Relaxed structures: YVO4

Films of YVO4 with (100) faces were cut to different thicknesses. Each has the bulk's composition, and bare surfaces. The in-plane lattice was held at the bulk's, and all atoms relaxed.

The (100) surface of YVO4 (I41/amd), 3.6 Å film, relaxed in PBEsol (Quantum ESPRESSO):
12
Lattice="7.1001 0 0 0 6.2369 0 0 0 15.629" pbc="T T F"
O 3.55 5.079 6.559
O 0 5.835 6.559
O 2.251 1.146 7.814
O 4.849 1.146 7.814
Y 0 1.442 7.814
Y 3.55 3.236 7.814
O 1.299 3.532 7.814
O 5.801 3.532 7.814
V 0 4.707 7.814
V 3.55 6.207 7.814
O 3.55 5.079 9.07
O 0 5.835 9.07

The (100) surface of YVO4 (I41/amd), 7.1 Å film, relaxed in PBEsol (Quantum ESPRESSO):
24
Lattice="7.1001 0 0 0 6.2369 0 0 0 19.1831" pbc="T T F"
O 3.55 5.064 6.557
O 0 5.851 6.557
O 2.245 1.119 7.686
O 4.855 1.119 7.686
O 1.305 3.559 7.686
O 5.795 3.559 7.686
V 0 4.695 7.743
V 3.55 6.22 7.743
Y 0 1.542 7.899
Y 3.55 3.136 7.899
O 3.55 5.162 9.126
O 0 5.753 9.126
O 0 2.043 10.058
O 3.55 2.634 10.058
Y 0 0.017 11.284
Y 3.55 4.66 11.284
V 3.55 1.577 11.44
V 0 3.101 11.44
O 2.245 0.44 11.497
O 4.855 0.44 11.497
O 1.305 4.237 11.497
O 5.795 4.237 11.497
O 0 1.945 12.626
O 3.55 2.733 12.626

The (100) surface of YVO4 (I41/amd), 10.7 Å film, relaxed in PBEsol (Quantum ESPRESSO):
36
Lattice="7.1001 0 0 0 6.2369 0 0 0 22.7372" pbc="T T F"
O 3.55 5.062 6.567
O 0 5.852 6.567
O 2.246 1.126 7.699
O 4.854 1.126 7.699
O 1.304 3.552 7.699
O 5.796 3.552 7.699
V 0 4.691 7.755
V 3.55 6.223 7.755
Y 0 1.523 7.885
Y 3.55 3.155 7.885
O 3.55 5.178 9.136
O 0 5.736 9.136
O 0 2.014 10.061
O 3.55 2.664 10.061
O 2.237 0.484 11.369
O 4.863 0.484 11.369
V 3.55 1.565 11.369
V 0 3.112 11.369
O 1.313 4.193 11.369
O 5.787 4.193 11.369
Y 3.55 4.703 11.369
Y 0 6.212 11.369
O 0 2.014 12.677
O 3.55 2.664 12.677
O 3.55 5.178 13.601
O 0 5.736 13.601
Y 0 1.523 14.852
Y 3.55 3.155 14.852
O 2.246 1.126 15.038
O 4.854 1.126 15.038
O 1.304 3.552 15.038
O 5.796 3.552 15.038
V 0 4.691 14.983
V 3.55 6.223 14.983
O 3.55 5.062 16.17
O 0 5.852 16.17
